Relaxed structures: Mo2IrCu

In Mo2IrCu, every Mo atom was replaced by Nb or W. Each began in the structure of Mo2IrCu, and the atoms and the lattice relaxed within its symmetry.

Mo2IrCu (Pmm2), relaxed in r2SCAN (our DFT code):
{"group": "Pmm2", "cell": {"a": 2.72, "b": 4.371, "c": 4.782}, "sites": [["Cu", "1d", 0.5, 0.5, 0.6643], ["Ir", "1c", 0.5, 0, 0.3436], ["Mo", "1a", 0, 0, 0.8287], ["Mo", "1b", 0, 0.5, 0.1634]]}

Mo2IrCu (Pmm2), relaxed in PBE (VASP):
{"group": "Pmm2", "cell": {"a": 2.735, "b": 4.402, "c": 4.806}, "sites": [["Cu", "1d", 0.5, 0.5, 0.6651], ["Ir", "1c", 0.5, 0, 0.342], ["Mo", "1a", 0, 0, 0.8289], ["Mo", "1b", 0, 0.5, 0.164]]}

Mo2IrCu (Pmm2), relaxed in r2SCAN+D3(BJ)-ATM (our DFT code):
{"group": "Pmm2", "cell": {"a": 2.714, "b": 4.363, "c": 4.772}, "sites": [["Cu", "1d", 0.5, 0.5, 0.6644], ["Ir", "1c", 0.5, 0, 0.3435], ["Mo", "1a", 0, 0, 0.8286], ["Mo", "1b", 0, 0.5, 0.1635]]}

Nb2IrCu (Pmm2), relaxed in PBEsol (our DFT code):
{"group": "Pmm2", "cell": {"a": 2.799, "b": 4.484, "c": 4.823}, "sites": [["Cu", "1d", 0.5, 0.5, 0.6735], ["Ir", "1c", 0.5, 0, 0.3316], ["Nb", "1a", 0, 0, 0.8122], ["Nb", "1b", 0, 0.5, 0.1828]]}

Nb2IrCu (Pmm2), relaxed in PBE (VASP):
{"group": "Pmm2", "cell": {"a": 2.844, "b": 4.546, "c": 4.89}, "sites": [["Cu", "1d", 0.5, 0.5, 0.6743], ["Ir", "1c", 0.5, 0, 0.331], ["Nb", "1a", 0, 0, 0.811], ["Nb", "1b", 0, 0.5, 0.1836]]}

Nb2IrCu (Pmm2), relaxed in r2SCAN+D3(BJ)-ATM (our DFT code):
{"group": "Pmm2", "cell": {"a": 2.814, "b": 4.501, "c": 4.837}, "sites": [["Cu", "1d", 0.5, 0.5, 0.6744], ["Ir", "1c", 0.5, 0, 0.3308], ["Nb", "1a", 0, 0, 0.8103], ["Nb", "1b", 0, 0.5, 0.1845]]}

W2IrCu (Pmm2), relaxed in r2SCAN (our DFT code):
{"group": "Pmm2", "cell": {"a": 2.73, "b": 4.386, "c": 4.797}, "sites": [["Cu", "1d", 0.5, 0.5, 0.6655], ["Ir", "1c", 0.5, 0, 0.3444], ["W", "1a", 0, 0, 0.8273], ["W", "1b", 0, 0.5, 0.1628]]}

W2IrCu (Pmm2), relaxed in PBE (VASP):
{"group": "Pmm2", "cell": {"a": 2.741, "b": 4.411, "c": 4.82}, "sites": [["Cu", "1d", 0.5, 0.5, 0.6659], ["Ir", "1c", 0.5, 0, 0.3434], ["W", "1a", 0, 0, 0.8282], ["W", "1b", 0, 0.5, 0.1625]]}

W2IrCu (Pmm2), relaxed in r2SCAN+D3(BJ)-ATM (our DFT code):
{"group": "Pmm2", "cell": {"a": 2.726, "b": 4.378, "c": 4.787}, "sites": [["Cu", "1d", 0.5, 0.5, 0.6657], ["Ir", "1c", 0.5, 0, 0.3443], ["W", "1a", 0, 0, 0.8272], ["W", "1b", 0, 0.5, 0.1628]]}

Nb2IrCu (Pmm2), held on the lattice of Mo2IrCu, relaxed in r2SCAN (our DFT code):
{"group": "Pmm2", "cell": {"a": 2.72, "b": 4.371, "c": 4.782}, "sites": [["Cu", "1d", 0.5, 0.5, 0.6704], ["Ir", "1c", 0.5, 0, 0.3363], ["Nb", "1a", 0, 0, 0.8158], ["Nb", "1b", 0, 0.5, 0.1774]]}

Nb2IrCu (Pmm2), held on the lattice of Mo2IrCu, relaxed in PBEsol (our DFT code):
{"group": "Pmm2", "cell": {"a": 2.705, "b": 4.354, "c": 4.752}, "sites": [["Cu", "1d", 0.5, 0.5, 0.6702], ["Ir", "1c", 0.5, 0, 0.336], ["Nb", "1a", 0, 0, 0.8171], ["Nb", "1b", 0, 0.5, 0.1767]]}

Nb2IrCu (Pmm2), held on the lattice of Mo2IrCu, relaxed in PBE (VASP):
{"group": "Pmm2", "cell": {"a": 2.735, "b": 4.402, "c": 4.806}, "sites": [["Cu", "1d", 0.5, 0.5, 0.6705], ["Ir", "1c", 0.5, 0, 0.3359], ["Nb", "1a", 0, 0, 0.8164], ["Nb", "1b", 0, 0.5, 0.1773]]}

Nb2IrCu (Pmm2), held on the lattice of Mo2IrCu, relaxed in r2SCAN+D3(BJ)-ATM (our DFT code):
{"group": "Pmm2", "cell": {"a": 2.714, "b": 4.363, "c": 4.772}, "sites": [["Cu", "1d", 0.5, 0.5, 0.6703], ["Ir", "1c", 0.5, 0, 0.3363], ["Nb", "1a", 0, 0, 0.8162], ["Nb", "1b", 0, 0.5, 0.1772]]}
